Computed properties of Mg2Cd2STe3 (Pmm2)

The starting structure is that of Cd4SeTe3 (Pmm2), with Se replaced by S and half of the Cd replaced by Mg in one ordered arrangement.

How was it computed?
We optimised the atoms and lattice with plane-wave r2SCAN in VASP, keeping the symmetry. We then ran the hybrid HSE06@PBE (GPAW) on the result. For comparison we relaxed it with PBEsol (VASP).

Computing times, on virtual CPUs of a shared Intel Xeon server
Method | k-points | One run
r2SCAN (VASP) | 5×3×4 | not given
PBEsol (VASP) | 5×3×4 | not given
r2SCAN+D3(BJ) (VASP) | 5×3×4 | not given
HSE06@PBE (GPAW) | 3×2×2 | 85 s on 2 CPUs
One run is the wall time to compute the 8-atom cell from scratch, at fixed geometry with those k-points, plus any analysis of its bands, orbitals and charges, which differs between methods.

Spin-orbit coupling is left out of the properties listed below, though the crystal holds Te. The formation energy's elemental references include the S8 molecule.

Where are the atoms?
The crystal is orthorhombic (Pmm2). Its primitive cell in POSCAR format:
Mg2Cd2STe3
1.0
4.4934 0 0
0 9.0018 0
0 0 6.2327
Mg S Cd Te
2 1 2 3
Direct
0.5 0.7743 0.5185
0.5 0.2257 0.5185
0.5 0 0.7411
0 0 0.9619
0 0.5 0.0106
0 0.7619 0.2564
0.5 0.5 0.7365
0 0.2381 0.2564

Mg has 1 S at 2.46 and 3 Te at 2.78 to 2.82 Å.

What does the calculation predict?
Band gap (eV): r2SCAN gives 1.59, HSE06@PBE gives 1.83, PBEsol gives 1.06
Formation energy (eV/atom): r2SCAN gives −0.889, PBEsol gives −0.681
Volume per atom (Å³): r2SCAN gives 31.51, PBEsol gives 30.92
Harmonic-mean electron mass (m_e): r2SCAN gives 0.177, PBEsol gives 0.135
Harmonic-mean hole mass (m_e): r2SCAN gives 0.58, PBEsol gives 0.54

In r2SCAN the gap is nearly direct; the valence edge is mainly Te p; the conduction edge is mainly Cd s and Te s.

What is known of its stability?
At 0 K, the machine-learned potential PET-OMat-S finds no imaginary vibration in a supercell of 32 atoms.